Relaxed structures: TaRh2

Films of TaRh2 with (001) faces were cut to different thicknesses. Each has the bulk's composition, and bare surfaces. The in-plane lattice was held at the bulk's, and all atoms relaxed.

The (001) surface of TaRh2 (Cmcm), 3.9 Å film, relaxed in r2SCAN:
6
Lattice="3.8025 0 0 -1.9012 6.0148 0 0 0 14.9492" pbc="T T F"
Rh 0 3.038 6.349
Rh 1.901 0.921 6.514
Ta 1.901 4.716 6.785
Ta 0 1.299 8.164
Rh 0 5.094 8.435
Rh 1.901 2.977 8.601

The (001) surface of TaRh2 (Cmcm), 3.9 Å film, relaxed in PBEsol:
6
Lattice="3.8032 0 0 -1.9016 5.9726 0 0 0 14.9492" pbc="T T F"
Rh 0 3.01 6.375
Rh 1.902 0.943 6.542
Ta 1.902 4.699 6.761
Ta 0 1.274 8.189
Rh 0 5.03 8.407
Rh 1.902 2.962 8.574

The (001) surface of TaRh2 (Cmcm), 5.8 Å film, relaxed in r2SCAN:
9
Lattice="3.8025 0 0 -1.9012 6.0148 0 0 0 16.8984" pbc="T T F"
Rh 0 3.129 6.443
Rh 1.901 0.828 6.559
Ta 1.901 4.858 6.623
Ta 0 1.243 8.449
Rh 1.901 3.015 8.449
Rh 0 4.985 8.449
Rh 1.901 0.828 10.34
Ta 1.901 4.858 10.275
Rh 0 3.129 10.455

The (001) surface of TaRh2 (Cmcm), 5.8 Å film, relaxed in PBEsol:
9
Lattice="3.8032 0 0 -1.9016 5.9726 0 0 0 16.8984" pbc="T T F"
Rh 0 3.076 6.483
Rh 1.902 0.843 6.58
Ta 1.902 4.833 6.624
Ta 0 1.216 8.449
Rh 1.902 3.015 8.449
Rh 0 4.948 8.449
Rh 1.902 0.843 10.318
Ta 1.902 4.833 10.275
Rh 0 3.076 10.416

The (001) surface of TaRh2 (Cmcm), 7.8 Å film, relaxed in r2SCAN:
12
Lattice="3.8025 0 0 -1.9012 6.0148 0 0 0 18.8475" pbc="T T F"
Rh 1.901 0.858 6.497
Rh 0 3.131 6.49
Ta 1.901 4.866 6.619
Ta 0 1.208 8.378
Rh 1.901 3.049 8.482
Rh 0 5.045 8.474
Rh 1.901 0.969 10.373
Rh 0 2.965 10.365
Ta 1.901 4.807 10.47
Ta 0 1.149 12.228
Rh 1.901 2.884 12.358
Rh 0 5.157 12.35

The (001) surface of TaRh2 (Cmcm), 7.8 Å film, relaxed in PBEsol:
12
Lattice="3.8032 0 0 -1.9016 5.9726 0 0 0 18.8475" pbc="T T F"
Rh 1.902 0.881 6.535
Rh 0 3.089 6.524
Ta 1.902 4.835 6.627
Ta 0 1.187 8.385
Rh 1.902 3.039 8.49
Rh 0 5.002 8.473
Rh 1.902 0.971 10.375
Rh 0 2.934 10.357
Ta 1.902 4.785 10.462
Ta 0 1.137 12.22
Rh 1.902 2.884 12.323
Rh 0 5.092 12.312
